Relaxed structures: HfNb4N5

A uniaxial stress strained HfNb4N5 along [001]. Positive strain is tensile. The atoms and the rest of the lattice relaxed, so that the only stress is the imposed one.

HfNb4N5 (I4/mmm), -0.75% uniaxial strain along [001], relaxed in PBE (VASP):
{"group": "I4/mmm", "cell": {"a": 3.126, "c": 22.441}, "sites": [["Hf", "2a", 0, 0, 0], ["N", "2b", 0, 0, 0.5], ["N", "4e", 0, 0, 0.0964], ["N", "4e", 0, 0, 0.2944], ["Nb", "4e", 0, 0, 0.1942], ["Nb", "4e", 0, 0, 0.3935]]}

HfNb4N5 (I4/mmm), +0.75% uniaxial strain along [001], relaxed in PBE (VASP):
{"group": "I4/mmm", "cell": {"a": 3.12, "c": 22.781}, "sites": [["Hf", "2a", 0, 0, 0], ["N", "2b", 0, 0, 0.5], ["N", "4e", 0, 0, 0.0961], ["N", "4e", 0, 0, 0.2943], ["Nb", "4e", 0, 0, 0.1937], ["Nb", "4e", 0, 0, 0.3926]]}

HfNb4N5 (I4/mmm), +1.5% uniaxial strain along [001], relaxed in PBE (VASP):
{"group": "I4/mmm", "cell": {"a": 3.116, "c": 22.95}, "sites": [["Hf", "2a", 0, 0, 0], ["N", "2b", 0, 0, 0.5], ["N", "4e", 0, 0, 0.096], ["N", "4e", 0, 0, 0.2943], ["Nb", "4e", 0, 0, 0.1935], ["Nb", "4e", 0, 0, 0.3922]]}

HfNb4N5 (I4/mmm), +1.5% uniaxial strain along [001], other dimensions held, relaxed in PBE (VASP):
{"group": "I4/mmm", "cell": {"a": 3.123, "c": 22.95}, "sites": [["Hf", "2a", 0, 0, 0], ["N", "2b", 0, 0, 0.5], ["N", "4e", 0, 0, 0.096], ["N", "4e", 0, 0, 0.2943], ["Nb", "4e", 0, 0, 0.1935], ["Nb", "4e", 0, 0, 0.3922]]}
